Relaxed structures: Ca2MgCu4Ga3

In Ca2MgCu4Ga3, one Cu atom in 12 (site 2 of 3) was replaced by Li or Au. All runs used one cell of 30 atoms, in which the atoms and the lattice relaxed.

Ca2MgCu4Ga3 (C222), relaxed in r2SCAN (our DFT code):
{"group": "C222", "cell": {"a": 5.892, "b": 5.904, "c": 10.389}, "sites": [["Ca", "4k", 0.25, 0.25, 0.2645], ["Cu", "2c", 0, 0.5, 0.5], ["Cu", "2d", 0, 0, 0.5], ["Cu", "4k", 0.25, 0.25, 0.8539], ["Ga", "2b", 0, 0.5, 0], ["Ga", "4k", 0.25, 0.25, 0.6213], ["Mg", "2a", 0, 0, 0]]}

Ca2MgCu4Ga3 (C222), relaxed in PBEsol (our DFT code):
{"group": "C222", "cell": {"a": 5.844, "b": 5.85, "c": 10.378}, "sites": [["Ca", "4k", 0.25, 0.25, 0.2649], ["Cu", "2c", 0, 0.5, 0.5], ["Cu", "2d", 0, 0, 0.5], ["Cu", "4k", 0.25, 0.25, 0.8535], ["Ga", "2b", 0, 0.5, 0], ["Ga", "4k", 0.25, 0.25, 0.6223], ["Mg", "2a", 0, 0, 0]]}

Ca2MgCu4Ga3 (C222), relaxed in BEEF-vdW (VASP):
{"group": "C222", "cell": {"a": 5.999, "b": 6.003, "c": 10.648}, "sites": [["Ca", "4k", 0.25, 0.25, 0.2658], ["Cu", "2c", 0, 0.5, 0.5], ["Cu", "2d", 0, 0, 0.5], ["Cu", "4k", 0.25, 0.25, 0.8534], ["Ga", "2b", 0, 0.5, 0], ["Ga", "4k", 0.25, 0.25, 0.6223], ["Mg", "2a", 0, 0, 0]]}

Ca2MgCu4Ga3 (C222), relaxed in r2SCAN+SOC (our DFT code):
{"group": "C222", "cell": {"a": 5.892, "b": 5.904, "c": 10.387}, "sites": [["Ca", "4k", 0.25, 0.25, 0.2645], ["Cu", "2c", 0, 0.5, 0.5], ["Cu", "2d", 0, 0, 0.5], ["Cu", "4k", 0.25, 0.25, 0.8539], ["Ga", "2b", 0, 0.5, 0], ["Ga", "4k", 0.25, 0.25, 0.6213], ["Mg", "2a", 0, 0, 0]]}

Li substituting for Cu (site 2 of 3) in Ca2MgCu4Ga3 (C222), 1 in 12, relaxed in r2SCAN (our DFT code):
{"group": "C222", "cell": {"a": 5.93, "b": 17.857, "c": 10.321}, "sites": [["Ca", "4k", 0.25, 0.25, 0.7422], ["Ca", "8l", 0.2483, 0.0837, 0.265], ["Cu", "2c", 0, 0.5, 0.5], ["Cu", "4h", 0, 0.1695, 0.5], ["Cu", "4h", 0, 0.3259, 0.5], ["Cu", "4k", 0.25, 0.25, 0.1371], ["Cu", "8l", 0.2492, 0.0819, 0.8516], ["Ga", "2b", 0, 0.5, 0], ["Ga", "4g", 0, 0.1657, 0], ["Ga", "4k", 0.25, 0.25, 0.3702], ["Ga", "8l", 0.2397, 0.412, 0.6187], ["Li", "2d", 0, 0, 0.5], ["Mg", "2a", 0, 0, 0], ["Mg", "4g", 0, 0.3372, 0]]}

Li substituting for Cu (site 2 of 3) in Ca2MgCu4Ga3 (C222), 1 in 12, relaxed in PBEsol (our DFT code):
{"group": "C222", "cell": {"a": 5.88, "b": 17.691, "c": 10.314}, "sites": [["Ca", "4k", 0.25, 0.25, 0.741], ["Ca", "8l", 0.2486, 0.0836, 0.2649], ["Cu", "2c", 0, 0.5, 0.5], ["Cu", "4h", 0, 0.1695, 0.5], ["Cu", "4h", 0, 0.3263, 0.5], ["Cu", "4k", 0.25, 0.25, 0.1387], ["Cu", "8l", 0.2491, 0.0822, 0.8517], ["Ga", "2b", 0, 0.5, 0], ["Ga", "4g", 0, 0.1659, 0], ["Ga", "4k", 0.25, 0.25, 0.37], ["Ga", "8l", 0.2404, 0.4124, 0.6197], ["Li", "2d", 0, 0, 0.5], ["Mg", "2a", 0, 0, 0], ["Mg", "4g", 0, 0.3365, 0]]}

Li substituting for Cu (site 2 of 3) in Ca2MgCu4Ga3 (C222), 1 in 12, relaxed in BEEF-vdW (VASP):
{"group": "C222", "cell": {"a": 6.02, "b": 18.079, "c": 10.636}, "sites": [["Ca", "4k", 0.25, 0.25, 0.7371], ["Ca", "8l", 0.2489, 0.0838, 0.2642], ["Cu", "2c", 0, 0.5, 0.5], ["Cu", "4h", 0, 0.1668, 0.5], ["Cu", "4h", 0, 0.3297, 0.5], ["Cu", "4k", 0.25, 0.25, 0.1428], ["Cu", "8l", 0.2499, 0.083, 0.8533], ["Ga", "2b", 0, 0.5, 0], ["Ga", "4g", 0, 0.1666, 0], ["Ga", "4k", 0.25, 0.25, 0.3743], ["Ga", "8l", 0.2431, 0.4142, 0.6225], ["Li", "2d", 0, 0, 0.5], ["Mg", "2a", 0, 0, 0], ["Mg", "4g", 0, 0.3346, 0]]}

Li substituting for Cu (site 2 of 3) in Ca2MgCu4Ga3 (C222), 1 in 12, relaxed in r2SCAN+SOC (our DFT code):
{"group": "C222", "cell": {"a": 5.93, "b": 17.857, "c": 10.318}, "sites": [["Ca", "4k", 0.25, 0.25, 0.7423], ["Ca", "8l", 0.2482, 0.0836, 0.265], ["Cu", "2c", 0, 0.5, 0.5], ["Cu", "4h", 0, 0.1696, 0.5], ["Cu", "4h", 0, 0.3258, 0.5], ["Cu", "4k", 0.25, 0.25, 0.1369], ["Cu", "8l", 0.2492, 0.0819, 0.8516], ["Ga", "2b", 0, 0.5, 0], ["Ga", "4g", 0, 0.1657, 0], ["Ga", "4k", 0.25, 0.25, 0.37], ["Ga", "8l", 0.2396, 0.4119, 0.6186], ["Li", "2d", 0, 0, 0.5], ["Mg", "2a", 0, 0, 0], ["Mg", "4g", 0, 0.3372, 0]]}

Li substituting for Cu (site 2 of 3) in Ca2MgCu4Ga3 (C222), 1 in 12, relaxed in HSE06 (our DFT code):
{"group": "C222", "cell": {"a": 6.001, "b": 18.105, "c": 10.42}, "sites": [["Ca", "4k", 0.25, 0.25, 0.7408], ["Ca", "8l", 0.2486, 0.0836, 0.2664], ["Cu", "2c", 0, 0.5, 0.5], ["Cu", "4h", 0, 0.1698, 0.5], ["Cu", "4h", 0, 0.3262, 0.5], ["Cu", "4k", 0.25, 0.25, 0.1373], ["Cu", "8l", 0.2494, 0.0818, 0.8505], ["Ga", "2b", 0, 0.5, 0], ["Ga", "4g", 0, 0.1653, 0], ["Ga", "4k", 0.25, 0.25, 0.3712], ["Ga", "8l", 0.2417, 0.4123, 0.6165], ["Li", "2d", 0, 0, 0.5], ["Mg", "2a", 0, 0, 0], ["Mg", "4g", 0, 0.3374, 0]]}

Au substituting for Cu (site 2 of 3) in Ca2MgCu4Ga3 (C222), 1 in 12, relaxed in r2SCAN (our DFT code):
{"group": "C222", "cell": {"a": 5.919, "b": 17.761, "c": 10.441}, "sites": [["Au", "2d", 0, 0, 0.5], ["Ca", "4k", 0.25, 0.25, 0.7385], ["Ca", "8l", 0.247, 0.0833, 0.2626], ["Cu", "2c", 0, 0.5, 0.5], ["Cu", "4h", 0, 0.1676, 0.5], ["Cu", "4h", 0, 0.3301, 0.5], ["Cu", "4k", 0.25, 0.25, 0.1443], ["Cu", "8l", 0.2494, 0.4167, 0.8563], ["Ga", "2b", 0, 0.5, 0], ["Ga", "4g", 0, 0.1668, 0], ["Ga", "4k", 0.25, 0.25, 0.3756], ["Ga", "8l", 0.237, 0.4126, 0.626], ["Mg", "2a", 0, 0, 0], ["Mg", "4g", 0, 0.3333, 0]]}

Au substituting for Cu (site 2 of 3) in Ca2MgCu4Ga3 (C222), 1 in 12, relaxed in PBEsol (our DFT code):
{"group": "C222", "cell": {"a": 5.868, "b": 17.598, "c": 10.432}, "sites": [["Au", "2d", 0, 0, 0.5], ["Ca", "4k", 0.25, 0.25, 0.7384], ["Ca", "8l", 0.2468, 0.0833, 0.2629], ["Cu", "2c", 0, 0.5, 0.5], ["Cu", "4h", 0, 0.1675, 0.5], ["Cu", "4h", 0, 0.3297, 0.5], ["Cu", "4k", 0.25, 0.25, 0.1445], ["Cu", "8l", 0.2495, 0.4168, 0.8556], ["Ga", "2b", 0, 0.5, 0], ["Ga", "4g", 0, 0.1667, 0], ["Ga", "4k", 0.25, 0.25, 0.3742], ["Ga", "8l", 0.2366, 0.4124, 0.6266], ["Mg", "2a", 0, 0, 0], ["Mg", "4g", 0, 0.3334, 0]]}

Au substituting for Cu (site 2 of 3) in Ca2MgCu4Ga3 (C222), 1 in 12, relaxed in BEEF-vdW (VASP):
{"group": "C222", "cell": {"a": 6.02, "b": 18.053, "c": 10.717}, "sites": [["Au", "2d", 0, 0, 0.5], ["Ca", "4k", 0.25, 0.25, 0.7382], ["Ca", "8l", 0.2468, 0.0833, 0.2638], ["Cu", "2c", 0, 0.5, 0.5], ["Cu", "4h", 0, 0.1684, 0.5], ["Cu", "4h", 0, 0.329, 0.5], ["Cu", "4k", 0.25, 0.25, 0.1436], ["Cu", "8l", 0.2497, 0.417, 0.855], ["Ga", "2b", 0, 0.5, 0], ["Ga", "4g", 0, 0.1666, 0], ["Ga", "4k", 0.25, 0.25, 0.3728], ["Ga", "8l", 0.2364, 0.412, 0.6262], ["Mg", "2a", 0, 0, 0], ["Mg", "4g", 0, 0.3339, 0]]}

Au substituting for Cu (site 2 of 3) in Ca2MgCu4Ga3 (C222), 1 in 12, relaxed in r2SCAN+SOC (our DFT code):
{"group": "C222", "cell": {"a": 5.916, "b": 17.754, "c": 10.441}, "sites": [["Au", "2d", 0, 0, 0.5], ["Ca", "4k", 0.25, 0.25, 0.7377], ["Ca", "8l", 0.247, 0.0833, 0.2625], ["Cu", "2c", 0, 0.5, 0.5], ["Cu", "4h", 0, 0.1669, 0.5], ["Cu", "4h", 0, 0.331, 0.5], ["Cu", "4k", 0.25, 0.25, 0.1452], ["Cu", "8l", 0.2493, 0.4165, 0.8567], ["Ga", "2b", 0, 0.5, 0], ["Ga", "4g", 0, 0.1668, 0], ["Ga", "4k", 0.25, 0.25, 0.3768], ["Ga", "8l", 0.2378, 0.4131, 0.6264], ["Mg", "2a", 0, 0, 0], ["Mg", "4g", 0, 0.3328, 0]]}

Au substituting for Cu (site 2 of 3) in Ca2MgCu4Ga3 (C222), 1 in 12, relaxed in HSE06 (our DFT code):
{"group": "C222", "cell": {"a": 6.005, "b": 18.056, "c": 10.501}, "sites": [["Au", "2d", 0, 0, 0.5], ["Ca", "4k", 0.25, 0.25, 0.7329], ["Ca", "8l", 0.2476, 0.0836, 0.2627], ["Cu", "2c", 0, 0.5, 0.5], ["Cu", "4h", 0, 0.1639, 0.5], ["Cu", "4h", 0, 0.3343, 0.5], ["Cu", "4k", 0.25, 0.25, 0.15], ["Cu", "8l", 0.249, 0.4158, 0.8581], ["Ga", "2b", 0, 0.5, 0], ["Ga", "4g", 0, 0.1674, 0], ["Ga", "4k", 0.25, 0.25, 0.3842], ["Ga", "8l", 0.2387, 0.4148, 0.6268], ["Mg", "2a", 0, 0, 0], ["Mg", "4g", 0, 0.3309, 0]]}
